Relaxed structures: CsNbWO6

In CsNbWO6, every Cs atom was replaced by Na, K or Rb. Each began in the structure of CsNbWO6, and the atoms and the lattice relaxed within its symmetry.

NaNbWO6 (Imma), unstable to distortion according to a learned potential, relaxed in PBEsol:
{"group": "Imma", "cell": {"a": 7.293, "b": 7.321, "c": 10.408}, "sites": [["Na", "4e", 0, 0.25, 0.7101], ["Nb", "4a", 0, 0, 0], ["O", "4e", 0, 0.25, 0.3065], ["O", "4e", 0, 0.25, 0.9326], ["O", "16j", 0.1876, 0.0658, 0.1288], ["W", "4c", 0.25, 0.25, 0.25]]}

RbNbWO6 (Imma), relaxed in PBEsol:
{"group": "Imma", "cell": {"a": 7.292, "b": 7.35, "c": 10.389}, "sites": [["Nb", "4b", 0, 0, 0.5], ["O", "4e", 0, 0.25, 0.1923], ["O", "4e", 0, 0.25, 0.5641], ["O", "16j", 0.1898, 0.0675, 0.3724], ["Rb", "4e", 0, 0.25, 0.8617], ["W", "4c", 0.25, 0.25, 0.25]]}

RbNbWO6 (Imma), held on the lattice of CsNbWO6, relaxed in PBEsol:
{"group": "Imma", "cell": {"a": 7.305, "b": 7.375, "c": 10.407}, "sites": [["Nb", "4b", 0, 0, 0.5], ["O", "4e", 0, 0.25, 0.1926], ["O", "4e", 0, 0.25, 0.5634], ["O", "16j", 0.1892, 0.0681, 0.3723], ["Rb", "4e", 0, 0.25, 0.8611], ["W", "4c", 0.25, 0.25, 0.25]]}
